Relaxed structures: Ga5Al2Sb7

One point defect at a time was put into Ga5Al2Sb7: Ga vacancy (site 2 of 3); Sb vacancy (site 4 of 4). The perfect cell has 28 atoms. Its lattice was held, and the atoms relaxed.

Ga5Al2Sb7 (Imm2), relaxed in PBEsol:
{"group": "Imm2", "cell": {"a": 4.338, "b": 30.317, "c": 6.115}, "sites": [["Al", "4d", 0, 0.0717, 0.9993], ["Ga", "2b", 0, 0.5, 0.9994], ["Ga", "4d", 0, 0.2147, 0.0001], ["Ga", "4d", 0, 0.3568, 0.9996], ["Sb", "2a", 0, 0, 0.251], ["Sb", "4d", 0, 0.1435, 0.2511], ["Sb", "4d", 0, 0.2858, 0.2515], ["Sb", "4d", 0, 0.4284, 0.2481]]}

A neutral Ga vacancy (site 2 of 3) in Ga5Al2Sb7 (Imm2), 28-atom cell, spin-polarized, relaxed in PBEsol:
27
Lattice="4.3381 0 -6.1148 4.3381 0 6.1148 -2.169 -15.1584 -3.0574" pbc="T T T"
Sb 2.168 -12.521 -7.795
Al 4.29 -12.848 -6.109
Ga 4.28 -8.795 -6.127
Ga 4.333 -4.316 -6.1
Sb 0.013 -15.063 -4.596
Sb 4.322 -15.1 -4.605
Sb 4.319 -6.56 -4.622
Sb 4.339 -2.058 -4.633
Sb 4.547 -10.794 -4.363
Ga 2.17 -10.819 -3.133
Ga 6.505 -6.753 -3.053
Ga 2.169 -15.108 -3.04
Ga 6.502 -14.916 -3.039
Ga 2.171 -6.556 -3.039
Al 6.503 -2.196 -3.045
Al 2.174 -2.128 -3.048
Sb 6.509 -9.152 -1.7
Sb 6.507 -4.469 -1.565
Sb 2.168 -12.938 -1.498
Sb 2.17 -8.713 -1.486
Sb 2.171 -4.349 -1.539
Al 4.382 -12.832 0.007
Ga 4.397 -8.806 -0.012
Ga 4.344 -4.379 0.009
Sb 4.358 -6.592 1.499
Sb 4.34 -2.169 1.506
Sb 4.131 -10.791 1.751

A neutral Sb vacancy (site 4 of 4) in Ga5Al2Sb7 (Imm2), 28-atom cell, relaxed in PBEsol:
27
Lattice="4.3381 0 -6.1148 4.3381 0 6.1148 -2.169 -15.1584 -3.0574" pbc="T T T"
Sb 2.186 -12.95 -7.702
Ga 4.312 -4.456 -6.038
Sb 4.463 -10.524 -4.842
Sb 4.352 -15.065 -4.643
Sb 4.309 -2.202 -4.613
Sb 3.995 -6.559 -4.428
Ga 2.321 -10.203 -3.167
Ga 2.189 -15.021 -3.058
Ga 6.297 -6.487 -3.135
Al 6.487 -2.156 -3.055
Al 2.158 -2.428 -3.003
Ga 1.774 -7.536 -2.476
Sb 2.229 -12.667 -1.686
Sb 6.575 -8.611 -1.562
Sb 2.176 -0.105 -1.557
Sb 2.137 -4.787 -1.529
Sb 6.499 -4.36 -1.525
Ga 0.309 -8.277 -0.285
Al 0.065 -12.85 -0.074
Al 4.337 -13.036 -0.049
Ga 4.325 -4.375 0.015
Ga 4.635 -8.64 0.197
Sb 4.34 -2.135 1.506
Sb 4.37 -10.855 1.563
Sb 4.31 -6.509 1.704
Ga 2.127 -10.76 2.998
Ga 4.332 0 6.103
